Magnetic moments of K2Cr8O17 (C2/m)

The starting structure is that of K2Ti8O17 (C2/m), with Ti replaced by Cr.

Method
VASP relaxed the atoms and the lattice in PBE+U, with PBE PAW potentials (O, K_sv, Cr_pv), a 520 eV cutoff, Gaussian smearing of 0.05 eV, U = 3.7 eV on Cr d and 6×6×2 k-points along the computed cell's own vectors. r2SCAN was run once at that geometry, with no U, from the same starting spins. Its potential for Cr has the 3p shell in the core. The spins are collinear and spin–orbit coupling is left out, so no moment has an orbital part. An atom's moment is the part within a sphere round it, so the atoms' moments needn't add up to the cell's. In a test, such moments on V to Ni lay typically 0.2 to 0.4 μB from measured ordered moments. In a test, a search of spin orders like the one below ended with antiparallel spins for three in four known antiferromagnets, and with parallel ones for seven in eight ferromagnets.

Computing times, on virtual CPUs of a shared Intel Xeon server
Method | k-points | Work | Runs | Total CPU time
PBE+U (VASP) | 6×6×2 | 1 cell of 27 atoms, relaxed | 10 | 16 h
r2SCAN (VASP) | 6×6×2 | 1 cell of 27 atoms, fixed geometry | 1 | 3.5 h
A total includes any relaxation, mostly from another method's geometry, and further runs for band edges, spin states, other properties or references, whose cells and meshes can differ.

In a metal, r2SCAN tends to overstate moments. The PBE+U formation energy is against the pure elements, each relaxed by the same method but with no U on Cr. It includes the fitted corrections of Wang et al. (2021) that the Materials Project uses: −0.687 eV for each O and −1.999 eV for each Cr. In a test on known compounds, such values lay typically 0.05 eV per atom from measured enthalpies, and over 0.18 in one case of ten. It doesn't show whether the crystal is stable against other compounds.

Results
Property | Method and value
Net spin moment of the 27-atom cell | PBE+U gives 16.00 μB, r2SCAN gives 16.00 μB
Formation energy | PBE+U gives −1.982 eV/atom
Volume | PBE+U gives 13.04 Å³ per atom

In PBE+U the state given has parallel spins, and no gap or one of under 0.1 eV. Its spins started with sizes of 4 μB on Cr. The crystal was first relaxed from a start with parallel spins, and two other patterns of signs were then tried at that geometry. The first state is the one given. The nearest other had antiparallel spins that don't cancel, with a net moment of 0.99 μB for this cell, and lay 103 meV per atom of Cr above it. An order that wasn't tried may lie lower. The relaxation kept the symmetry of the atoms and their starting spins. Any distortions of under 0.02 Å were then averaged out.

Structure
The crystal is monoclinic (C2/m). Its 27-atom cell in JSON:
{"lattice_angstrom": [[0.0, -3.8586, 0.0], [-7.7816, 1.9293, 0.0926], [1.3057, 0.0, -11.7392]], "species": ["O", "O", "O", "O", "O", "O", "O", "O", "O", "O", "O", "O", "O", "O", "O", "O", "O", "K", "K", "Cr", "Cr", "Cr", "Cr", "Cr", "Cr", "Cr", "Cr"], "fractional": [[0.9318, 0.8635, 0.783], [0.8909, 0.7818, 0.5406], [0.8465, 0.693, 0.2918], [0.8281, 0.6562, 0.0658], [0.3589, 0.7179, 0.9144], [0.3113, 0.6226, 0.6829], [0.2719, 0.5438, 0.4331], [0.2266, 0.4533, 0.1778], [0.7734, 0.5467, 0.8222], [0.7281, 0.4562, 0.5669], [0.6887, 0.3774, 0.3171], [0.6411, 0.2821, 0.0856], [0.1719, 0.3438, 0.9342], [0.1535, 0.307, 0.7082], [0.1091, 0.2182, 0.4594], [0.0682, 0.1365, 0.217], [0.0, 0.0, 0.0], [0.4452, 0.8904, 0.2133], [0.5548, 0.1096, 0.7867], [0.8867, 0.7735, 0.9313], [0.8391, 0.6782, 0.6801], [0.8024, 0.6047, 0.4312], [0.7549, 0.5098, 0.1681], [0.2451, 0.4902, 0.8319], [0.1976, 0.3953, 0.5688], [0.1609, 0.3218, 0.3199], [0.1133, 0.2265, 0.0687]]}

Spin moments in μB, in the same order of atoms:
PBE+U: −0.27 −0.28 −0.13 −0.23 −0.17 −0.10 −0.08 −0.09 −0.09 −0.08 −0.10 −0.17 −0.23 −0.13 −0.28 −0.27 −0.30 0.00 0.00 2.56 2.41 2.34 2.23 2.23 2.34 2.41 2.56
r2SCAN: −0.22 −0.28 −0.09 −0.19 −0.10 −0.06 −0.04 −0.05 −0.05 −0.04 −0.06 −0.10 −0.19 −0.09 −0.28 −0.22 −0.15 0.00 0.00 2.35 2.36 2.23 2.09 2.09 2.23 2.36 2.35